Relaxed structures: Pb3SeTe2

Films of Pb3SeTe2 with (010) faces were cut to different thicknesses. Each has the bulk's composition, and bare surfaces. The in-plane lattice was held at the bulk's, and all atoms relaxed.

Pb3SeTe2 (Pmmn), relaxed in HSE06 (VASP):
{"group": "Pmmn", "origin": 2, "cell": {"a": 4.509, "b": 6.435, "c": 13.559}, "sites": [["Pb", "2b", 0.25, 0.75, 0.0825], ["Pb", "2b", 0.25, 0.75, 0.426], ["Pb", "2b", 0.25, 0.75, 0.7375], ["Se", "2a", 0.25, 0.25, 0.4186], ["Te", "2a", 0.25, 0.25, 0.0887], ["Te", "2a", 0.25, 0.25, 0.7451]]}

Pb3SeTe2 (Pmmn), relaxed in PBEsol (GPAW):
{"group": "Pmmn", "origin": 2, "cell": {"a": 4.455, "b": 6.349, "c": 13.387}, "sites": [["Pb", "2b", 0.25, 0.75, 0.0823], ["Pb", "2b", 0.25, 0.75, 0.4258], ["Pb", "2b", 0.25, 0.75, 0.7373], ["Se", "2a", 0.25, 0.25, 0.4185], ["Te", "2a", 0.25, 0.25, 0.0892], ["Te", "2a", 0.25, 0.25, 0.7454]]}

The (010) surface of Pb3SeTe2 (Pmmn), 6.4 Å film, relaxed in HSE06 (VASP):
12
Lattice="13.5589 0 0 0 4.5087 0 0 0 16.1814" pbc="T T F"
Te 3.447 2.254 6.375
Te 12.354 2.254 6.478
Pb 1.135 0 6.704
Pb 5.79 0 6.654
Se 7.913 2.254 6.742
Pb 10.03 0 6.805
Se 5.645 0 9.44
Pb 3.529 2.254 9.376
Pb 7.769 2.254 9.527
Pb 12.424 2.254 9.477
Te 1.205 0 9.703
Te 10.112 0 9.807

The (010) surface of Pb3SeTe2 (Pmmn), 6.4 Å film, relaxed in PBEsol (GPAW):
12
Lattice="13.3875 0 0 0 4.455 0 0 0 16.1814" pbc="T T F"
Te 3.401 2.227 6.358
Te 12.2 2.227 6.452
Pb 1.12 0 6.739
Pb 5.712 0 6.688
Se 7.816 2.227 6.703
Pb 9.907 0 6.827
Pb 3.48 2.227 9.354
Pb 12.268 2.227 9.442
Se 5.571 0 9.478
Pb 7.675 2.227 9.493
Te 1.188 0 9.73
Te 9.987 0 9.824

The (010) surface of Pb3SeTe2 (Pmmn), 6.4 Å film, relaxed in r2SCAN (VASP):
12
Lattice="13.6018 0 0 0 4.5245 0 0 0 16.1814" pbc="T T F"
Te 3.459 2.262 6.366
Te 12.392 2.262 6.471
Pb 5.812 0 6.64
Pb 1.138 0 6.699
Se 7.939 2.262 6.747
Pb 10.062 0 6.802
Se 5.662 0 9.434
Pb 3.54 2.262 9.38
Pb 7.789 2.262 9.541
Pb 12.464 2.262 9.482
Te 1.21 0 9.711
Te 10.143 0 9.815

The (010) surface of Pb3SeTe2 (Pmmn), 9.5 Å film, relaxed in HSE06 (VASP):
18
Lattice="13.5589 0 0 0 4.5087 0 0 0 19.3628" pbc="T T F"
Te 3.545 2.254 6.46
Te 12.438 2.254 6.468
Pb 0.993 0 6.574
Pb 9.862 0 6.593
Pb 5.647 0 6.722
Se 7.995 2.254 6.661
Te 1.256 0 9.681
Se 5.72 0 9.681
Te 10.188 0 9.681
Pb 3.528 2.254 9.681
Pb 7.824 2.254 9.681
Pb 12.448 2.254 9.681
Pb 5.647 0 12.641
Se 7.995 2.254 12.702
Pb 0.993 0 12.789
Pb 9.862 0 12.769
Te 3.545 2.254 12.903
Te 12.438 2.254 12.895

The (010) surface of Pb3SeTe2 (Pmmn), 9.5 Å film, relaxed in PBEsol (GPAW):
18
Lattice="13.3875 0 0 0 4.455 0 0 0 19.3628" pbc="T T F"
Te 3.466 2.227 6.493
Te 12.243 2.227 6.508
Pb 1.023 0 6.606
Pb 9.781 0 6.617
Se 7.855 2.227 6.687
Pb 5.62 0 6.757
Te 1.232 0 9.681
Se 5.635 0 9.681
Te 10.043 0 9.681
Pb 3.488 2.227 9.681
Pb 7.721 2.227 9.681
Pb 12.289 2.227 9.681
Pb 5.62 0 12.606
Pb 9.781 0 12.746
Se 7.855 2.227 12.676
Pb 1.023 0 12.756
Te 3.466 2.227 12.87
Te 12.243 2.227 12.855

The (010) surface of Pb3SeTe2 (Pmmn), 9.5 Å film, relaxed in r2SCAN (VASP):
18
Lattice="13.6018 0 0 0 4.5245 0 0 0 19.3628" pbc="T T F"
Te 3.563 2.262 6.451
Te 12.479 2.262 6.458
Pb 0.998 0 6.564
Pb 9.892 0 6.583
Pb 5.669 0 6.716
Se 8.022 2.262 6.658
Te 1.262 0 9.681
Se 5.741 0 9.681
Te 10.215 0 9.681
Pb 3.534 2.262 9.681
Pb 7.836 2.262 9.681
Pb 12.476 2.262 9.681
Pb 5.669 0 12.647
Se 8.022 2.262 12.705
Pb 0.998 0 12.799
Pb 9.892 0 12.78
Te 3.563 2.262 12.912
Te 12.479 2.262 12.905

The (010) surface of Pb3SeTe2 (Pmmn), 12.7 Å film, relaxed in HSE06 (VASP):
24
Lattice="13.5589 0 0 0 4.5087 0 0 0 22.5441" pbc="T T F"
Te 3.433 2.254 6.304
Te 12.329 2.254 6.371
Pb 1.158 0 6.567
Pb 5.792 0 6.66
Pb 10.041 0 6.658
Se 7.878 2.254 6.697
Pb 3.52 2.254 9.39
Pb 12.426 2.254 9.439
Se 5.621 0 9.492
Pb 7.779 2.254 9.537
Te 1.179 0 9.604
Te 10.1 0 9.691
Te 3.459 2.254 12.853
Te 12.379 2.254 12.94
Pb 5.78 0 13.008
Pb 1.133 0 13.105
Se 7.938 2.254 13.052
Pb 10.039 0 13.154
Se 5.681 0 15.847
Pb 3.518 2.254 15.886
Pb 7.767 2.254 15.884
Pb 12.401 2.254 15.978
Te 1.23 0 16.173
Te 10.126 0 16.24

The (010) surface of Pb3SeTe2 (Pmmn), 12.7 Å film, relaxed in PBEsol (GPAW):
24
Lattice="13.3875 0 0 0 4.455 0 0 0 22.5441" pbc="T T F"
Te 3.413 2.227 6.368
Te 12.192 2.227 6.422
Pb 1.137 0 6.647
Pb 9.899 0 6.725
Pb 5.717 0 6.782
Se 7.795 2.227 6.75
Pb 3.482 2.227 9.456
Pb 12.278 2.227 9.485
Se 5.567 0 9.632
Pb 7.693 2.227 9.622
Te 1.182 0 9.683
Te 9.991 0 9.754
Te 3.397 2.227 12.79
Pb 5.695 0 12.922
Se 7.821 2.227 12.912
Te 12.206 2.227 12.862
Pb 1.109 0 13.059
Pb 9.906 0 13.088
Se 5.592 0 15.794
Pb 3.488 2.227 15.819
Pb 7.67 2.227 15.763
Pb 12.25 2.227 15.897
Te 1.195 0 16.122
Te 9.974 0 16.176

The (010) surface of Pb3SeTe2 (Pmmn), 12.7 Å film, relaxed in r2SCAN (VASP):
24
Lattice="13.6018 0 0 0 4.5245 0 0 0 22.5441" pbc="T T F"
Te 3.454 2.262 6.288
Te 12.37 2.262 6.355
Pb 1.164 0 6.547
Pb 10.069 0 6.645
Pb 5.817 0 6.661
Se 7.907 2.262 6.699
Pb 3.535 2.262 9.391
Pb 12.469 2.262 9.437
Se 5.643 0 9.507
Te 1.188 0 9.599
Pb 7.806 2.262 9.556
Te 10.134 0 9.694
Te 3.468 2.262 12.85
Te 12.414 2.262 12.945
Pb 5.796 0 12.989
Se 7.959 2.262 13.037
Pb 1.133 0 13.108
Pb 10.066 0 13.153
Se 5.695 0 15.845
Pb 3.533 2.262 15.899
Pb 7.785 2.262 15.883
Pb 12.437 2.262 15.997
Te 1.232 0 16.189
Te 10.148 0 16.256
